Relaxed structures: Mo2P3

One point defect at a time was put into Mo2P3: P vacancy (4-fold site); Mo vacancy; P interstitial. The perfect cell has 35 atoms. Its lattice was held, and the atoms relaxed.

A neutral P vacancy (4-fold site) in Mo2P3 (P-6m2), 35-atom cell, relaxed in r2SCAN:
{"group": "P3", "cell": {"a": 8.761, "c": 8.203}, "sites": [["Mo", "1c", "2/3", "1/3", 0.1881], ["Mo", "1c", "2/3", "1/3", 0.8084], ["Mo", "3d", 0.0955, 0.6196, 0.8132], ["Mo", "3d", 0.1058, 0.6213, 0.1918], ["Mo", "3d", 0.2389, 0.0432, 0.8092], ["Mo", "3d", 0.2391, 0.0453, 0.189], ["P", "1b", "1/3", "2/3", 0.3888], ["P", "1b", "1/3", "2/3", 0.9865], ["P", "3d", 0.0435, 0.8036, 0.0003], ["P", "3d", 0.0456, 0.8065, 0.6312], ["P", "3d", 0.0462, 0.8061, 0.3665], ["P", "3d", 0.4763, 0.091, 0.6307], ["P", "3d", 0.4768, 0.0919, 0.3667], ["P", "3d", 0.4796, 0.0928, 0.0002]]}

A neutral P vacancy (4-fold site) in Mo2P3 (P-6m2), 35-atom cell, relaxed in PBEsol:
{"group": "P3", "cell": {"a": 8.645, "c": 8.233}, "sites": [["Mo", "1a", 0, 0, 0.1875], ["Mo", "1a", 0, 0, 0.8085], ["Mo", "3d", 0.1378, 0.4278, 0.8095], ["Mo", "3d", 0.1395, 0.4277, 0.1884], ["Mo", "3d", 0.43, 0.2866, 0.8132], ["Mo", "3d", 0.4389, 0.288, 0.1915], ["P", "1c", "2/3", "1/3", 0.391], ["P", "1c", "2/3", "1/3", 0.9891], ["P", "3d", 0.0932, 0.6233, 0], ["P", "3d", 0.0936, 0.6207, 0.367], ["P", "3d", 0.0939, 0.6211, 0.6306], ["P", "3d", 0.2408, 0.0539, 0.9998], ["P", "3d", 0.2412, 0.0514, 0.3672], ["P", "3d", 0.2429, 0.0527, 0.6301]]}

A neutral Mo vacancy in Mo2P3 (P-6m2), 35-atom cell, relaxed in r2SCAN:
{"group": "P3", "cell": {"a": 8.761, "c": 8.203}, "sites": [["Mo", "1a", 0, 0, 0.1874], ["Mo", "3d", 0.1414, 0.4285, 0.1887], ["Mo", "3d", 0.1444, 0.4288, 0.8096], ["Mo", "3d", 0.4274, 0.2846, 0.8085], ["Mo", "3d", 0.428, 0.2834, 0.1886], ["P", "1c", "2/3", "1/3", 0.3662], ["P", "1c", "2/3", "1/3", 0.6311], ["P", "1c", "2/3", "1/3", 0.9969], ["P", "3d", 0.0928, 0.6204, 0.9983], ["P", "3d", 0.094, 0.617, 0.6312], ["P", "3d", 0.0949, 0.6196, 0.3664], ["P", "3d", 0.2171, 0.0431, 0.6383], ["P", "3d", 0.2312, 0.0445, 0.0002], ["P", "3d", 0.2412, 0.0478, 0.3729]]}

A neutral Mo vacancy in Mo2P3 (P-6m2), 35-atom cell, relaxed in PBEsol:
{"group": "P3", "cell": {"a": 8.645, "c": 8.233}, "sites": [["Mo", "1b", "1/3", "2/3", 0.1885], ["Mo", "3d", 0.0491, 0.8096, 0.8091], ["Mo", "3d", 0.0509, 0.8114, 0.1882], ["Mo", "3d", 0.4743, 0.094, 0.1881], ["Mo", "3d", 0.4782, 0.095, 0.8099], ["P", "1a", 0, 0, 0.3664], ["P", "1a", 0, 0, 0.6301], ["P", "1a", 0, 0, 0.9976], ["P", "3d", 0.14, 0.4257, 0.3746], ["P", "3d", 0.1488, 0.438, 0.9978], ["P", "3d", 0.1635, 0.4552, 0.6393], ["P", "3d", 0.4259, 0.2862, 0.9986], ["P", "3d", 0.4267, 0.2829, 0.6303], ["P", "3d", 0.4281, 0.2859, 0.3665]]}

A neutral P interstitial in Mo2P3 (P-6m2), 35-atom cell, relaxed in r2SCAN (doubtful: the result may have an error that comes from the set-up or the analysis):
{"group": "P3", "cell": {"a": 8.761, "c": 8.203}, "sites": [["Mo", "1b", "1/3", "2/3", 0.1962], ["Mo", "1b", "1/3", "2/3", 0.8163], ["Mo", "3d", 0.0523, 0.8144, 0.1938], ["Mo", "3d", 0.0575, 0.8187, 0.8185], ["Mo", "3d", 0.4735, 0.0909, 0.816], ["Mo", "3d", 0.4769, 0.0958, 0.1954], ["P", "1a", 0, 0, 0.0083], ["P", "1a", 0, 0, 0.3739], ["P", "1a", 0, 0, 0.6391], ["P", "1c", "2/3", "1/3", 0.6154], ["P", "3d", 0.1415, 0.4291, 0.3728], ["P", "3d", 0.1424, 0.4316, 0.6371], ["P", "3d", 0.1426, 0.4317, 0.0101], ["P", "3d", 0.3995, 0.2797, 0.6345], ["P", "3d", 0.4203, 0.284, 0.3673], ["P", "3d", 0.4252, 0.285, 0.0082]]}

A neutral P interstitial in Mo2P3 (P-6m2), 35-atom cell, relaxed in PBEsol (doubtful: the result may have an error that comes from the set-up or the analysis):
{"group": "P3", "cell": {"a": 8.645, "c": 8.233}, "sites": [["Mo", "1a", 0, 0, 0.196], ["Mo", "1a", 0, 0, 0.8171], ["Mo", "3d", 0.1432, 0.4278, 0.8151], ["Mo", "3d", 0.1443, 0.4297, 0.1949], ["Mo", "3d", 0.4278, 0.2804, 0.194], ["Mo", "3d", 0.4286, 0.2743, 0.8205], ["P", "1b", "1/3", "2/3", 0.6064], ["P", "1c", "2/3", "1/3", 0.0102], ["P", "1c", "2/3", "1/3", 0.3742], ["P", "1c", "2/3", "1/3", 0.6382], ["P", "3d", 0.0615, 0.612, 0.6348], ["P", "3d", 0.0871, 0.6171, 0.3691], ["P", "3d", 0.0913, 0.6179, 0.0075], ["P", "3d", 0.2346, 0.0424, 0.0093], ["P", "3d", 0.2347, 0.0426, 0.637], ["P", "3d", 0.2372, 0.0449, 0.3739]]}
